TaZrN2 (P-6m2)

This crystal was built from TaVN2 (P-6m2; itself made from TaN by substitution) by replacing V by Zr.

Method
We optimised the atoms and lattice with plane-wave PBE in VASP, keeping the symmetry. For comparison we relaxed it with the machine-learned potential PET-OMat-S.

Computing times, on virtual CPUs of a shared server
Method | k-points | One run
PBE (VASP) | 16×16×7 | 64 s on 1 CPU
PET-OMat-S | n/a | under 1 s on 1 CPU
One run is the wall time to compute the 4-atom cell from scratch, at fixed geometry with those k-points, plus any analysis of its bands, orbitals and charges, which differs between methods.

The density of states is a broadened average over interpolated bands, and can be 20% or more from the value at the Fermi level itself. The Fermi velocity is from interpolated bands, which at times puts it 10 to 20% too low.

Structure
The crystal is hexagonal, P-6m2 (No. 187), with a = 3.032 Å, c = 5.839 Å. Its sites are N 2i (2/3, 1/3, 0.264); Zr 1a (0, 0, 0); Ta 1b (0, 0, 1/2).

Properties
Property | Method and value
Formation energy (eV/atom) | PBE gives −1.245, PET-OMat-S gives −1.338
Volume per atom (Å³) | PBE gives 11.62, PET-OMat-S gives 11.59
Bulk modulus (GPa) | PET-OMat-S gives 265
Density of states at E_F (states/eV per atom) | PBE gives 0.49
Mean Fermi velocity (10⁵ m/s) | PBE gives 3.4

It has no band gap in PBE, and the states at the Fermi level are mainly Zr d and Ta d.

Stability
At 0 K, PET-OMat-S finds no imaginary vibration in a supercell of 16 atoms.